Relaxed structures: Se

In pure Se, a fraction x of the Se atoms was replaced by S. Every composition used one cell of 8 atoms, and the atoms and the lattice relaxed.

Se3S (P1), relaxed in rev-vdW-DF2 (VASP):
8
Lattice="-5.3527 0.1082 -0.0141 2.5873 4.6866 4.2907 2.5667 4.7174 -4.3153" pbc="T T T"
Se -2.658 4.896 -4.241
S -2.734 3.297 -2.476
Se -2.042 0.819 0.013
Se -2.141 5.575 -0.007
Se 0.029 4.827 0.069
S -0.047 3.227 1.834
Se -2.072 2.508 1.882
Se 3.182 7.156 1.877

Se3S (P1), relaxed in r2SCAN+D3(BJ) (GPAW):
8
Lattice="-5.4077 0.0949 0.0163 2.6059 4.9039 4.1425 2.6328 4.9133 -4.1702" pbc="T T T"
Se -2.691 5.051 -4.04
S -2.776 3.443 -2.37
Se -2.016 0.885 0.031
Se -2.1 5.841 0.026
Se -0.001 4.999 0.108
Se -2.056 2.583 1.803
S -0.086 3.39 1.778
Se 3.268 7.444 1.781

Se3S5 (P1), relaxed in rev-vdW-DF2 (VASP):
8
Lattice="-5.2575 -0.0609 0.0011 2.6836 4.7219 4.1547 2.6846 4.7445 -4.1838" pbc="T T T"
Se -2.418 3.173 -2.414
S 0.018 0.138 0.025
S -1.866 0.723 0.027
Se -1.933 5.551 0.097
S 0.022 4.664 0.153
Se -2.015 2.352 1.779
S -0.027 3.153 1.756
S 3.497 7.26 1.797

Se3S5 (P1), relaxed in r2SCAN+D3(BJ) (GPAW):
8
Lattice="-5.3101 -0.0596 -0.0086 2.7151 4.8855 4.0578 2.7009 4.8928 -4.0581" pbc="T T T"
Se -2.458 3.311 -2.371
S 0.015 0.101 0.025
S -1.84 0.778 0.019
Se -1.928 5.802 0.142
S -0.048 4.782 0.167
Se -2.016 2.372 1.699
S -0.098 3.309 1.712
S 3.592 7.468 1.785

SeS7 (P1), relaxed in rev-vdW-DF2 (VASP):
8
Lattice="-5.1969 -0.0723 0.0111 2.6551 4.649 4.1066 2.6736 4.6607 -4.1324" pbc="T T T"
S 2.636 4.733 -4.015
S -2.571 3.106 -2.409
S -1.772 5.307 0.029
S -1.85 0.852 0.131
S 0.082 4.644 0.123
Se 3.284 7.056 1.72
S -1.797 2.405 1.761
S 0.051 3.082 1.756

SeS7 (P1), relaxed in r2SCAN+D3(BJ) (GPAW):
8
Lattice="-5.2585 -0.0652 0.016 2.6734 4.8367 3.9675 2.7008 4.8365 -3.9841" pbc="T T T"
S 2.621 4.848 -3.865
S -2.67 3.281 -2.317
S -1.774 5.572 0.031
S -1.829 0.954 0.143
S 0.041 4.788 0.134
Se 3.331 7.273 1.641
S -1.768 2.443 1.71
S 0.028 3.28 1.699
